Crystal record: Sn2ZnO3 (Pmmn)

The starting structure is that of SnO (P4/nmm), with 1/3 of the Sn replaced by Zn in one ordered arrangement.

How was it computed?
Structure relaxed by HSE06+D3 in the program VASP. Relaxed separately: r2SCAN+D3(BJ) (our DFT code) and the machine-learned potential MACE-MPA-0+D3(BJ).

Computing times, on virtual CPUs of a shared AMD EPYC server
Method | k-points | One run
HSE06+D3 (VASP) | 4×1×3 | not given
r2SCAN+D3(BJ) (our DFT code) | 7×2×5 | 43 s on 1 CPU
r2SCAN (VASP) | 7×2×5 | not given
HISS (our DFT code) | 5×2×4 | 58 s on 2 CPUs
MACE-MPA-0+D3(BJ) | n/a | under 1 s on 1 CPU
One run is the wall time to compute the 12-atom cell from scratch, at fixed geometry with those k-points, plus any analysis of its bands, orbitals and charges, which differs between methods. Semilocal runs correct the energies, forces and stresses of HSE06+D3 (VASP) and HISS (our DFT code) for a coarse k-mesh, and a single run's time leaves them out.

HSE06+D3 (VASP): In tests on layered crystals, this functional mostly had a layer's own lattice within 1%, but put the layers 2 to 3% too far apart. The HSE06+D3 k-mesh is coarse, which can put its gap about 0.1 eV off.

Where are the atoms?
The crystal is orthorhombic (Pmmn). Its primitive cell in POSCAR format:
Sn2ZnO3
1.0
3.793 0 0
0 11.4594 0
0 0 4.8342
O Zn Sn
6 2 4
Direct
0.5 0.1701 0.0038
0 0 0.0122
0.5 0.5 0.9878
0 0.3299 0.9962
0.5 0.8299 0.0038
0 0.6701 0.9962
0.5 0 0.8923
0 0.5 0.1077
0 0.1701 0.2367
0.5 0.3299 0.7633
0 0.8299 0.2367
0.5 0.6701 0.7633

What does the calculation predict?
Band gap (eV): HSE06+D3 gives 1.55, r2SCAN+D3(BJ) gives 1.10
Formation energy (eV/atom): r2SCAN+D3(BJ) gives −1.312, MACE-MPA-0+D3(BJ) gives −1.350
Volume per atom (Å³): HSE06+D3 gives 17.51, r2SCAN+D3(BJ) gives 16.99, MACE-MPA-0+D3(BJ) gives 17.88
Bulk modulus (GPa): MACE-MPA-0+D3(BJ) gives 36
Harmonic-mean electron mass (m_e): r2SCAN+D3(BJ) gives 0.395
Harmonic-mean hole mass (m_e): r2SCAN+D3(BJ) gives 0.57

In HSE06+D3 the gap is indirect.

What is known of its stability?
At 0 K, rVV10 in our DFT code finds no imaginary vibration at the zone centre.